Crystal record: Y2Fe3GeSi (Pmma)

The starting structure is that of Ca2Ni3Ge2 (Pmma), with Ni replaced by Fe, the Ge on one of its sites replaced by Si, and Ca replaced by Y.

Method
VASP relaxed the atoms and the lattice in PBE, with PBE PAW potentials (Si, Fe_pv, Ge_d, Y_sv), a 520 eV cutoff, Gaussian smearing of 0.1 eV and 3×7×4 k-points along the computed cell's own vectors. The spins are collinear and spin–orbit coupling is left out, so no moment has an orbital part. An atom's moment is the part within a sphere round it, so the atoms' moments needn't add up to the cell's. In a test, such moments on V to Ni lay typically 0.2 to 0.4 μB from measured ordered moments. In a test, a search of spin orders like the one below ended with antiparallel spins for three in four known antiferromagnets, and with parallel ones for seven in eight ferromagnets.

Computing times, on virtual CPUs of a shared Intel Xeon server
Method | k-points | Work | Runs | Total CPU time
PBE (VASP) | 3×7×4 | 1 cell of 14 atoms, relaxed | 5 | 6.9 h
A total includes any relaxation, mostly from another method's geometry, and further runs for band edges, spin states, other properties or references, whose cells and meshes can differ.

The PBE formation energy is against the pure elements, each relaxed by the same method, and has no fitted corrections. In a test on known compounds, such values lay typically 0.05 eV per atom from measured enthalpies, and over 0.18 in one case of ten. It doesn't show whether the crystal is stable against other compounds.

Structure
The crystal is orthorhombic (Pmma). Its 14-atom cell in extended XYZ format, in Å:
14
Lattice="8.7551 0 0 0 3.939 0 0 0 7.106" pbc="T T T"
Si 0 1.969 0
Si 4.378 1.969 0
Fe 2.189 1.969 1.216
Fe 6.566 1.969 5.89
Fe 0.705 0 1.036
Fe 8.05 0 6.07
Fe 3.673 0 1.036
Fe 5.082 0 6.07
Ge 2.189 0 2.93
Ge 6.566 0 4.176
Y 2.189 0 5.849
Y 6.566 0 1.257
Y 0 1.969 3.553
Y 4.378 1.969 3.553

Spin moments in μB, in the same order of atoms:
PBE: −0.04 −0.04 2.17 2.17 1.41 1.41 1.41 1.41 −0.02 −0.02 −0.22 −0.22 −0.18 −0.18

Results
Property | Method and value
Net spin moment of the 14-atom cell | PBE gives 8.50 μB
Formation energy | PBE gives −0.469 eV/atom
Volume | PBE gives 17.50 Å³ per atom

In PBE the state given has parallel spins, and no gap or one of under 0.1 eV. Its spins started with sizes of 3 μB on Fe. The crystal was first relaxed from a start with parallel spins, and two other patterns of signs were then tried at that geometry. The first state is the one given. The nearest other had antiparallel spins that cancel, and lay 16 meV per atom of Fe above it. An order that wasn't tried may lie lower. The relaxation kept the symmetry of the atoms and their starting spins. Any distortions of under 0.02 Å were then averaged out.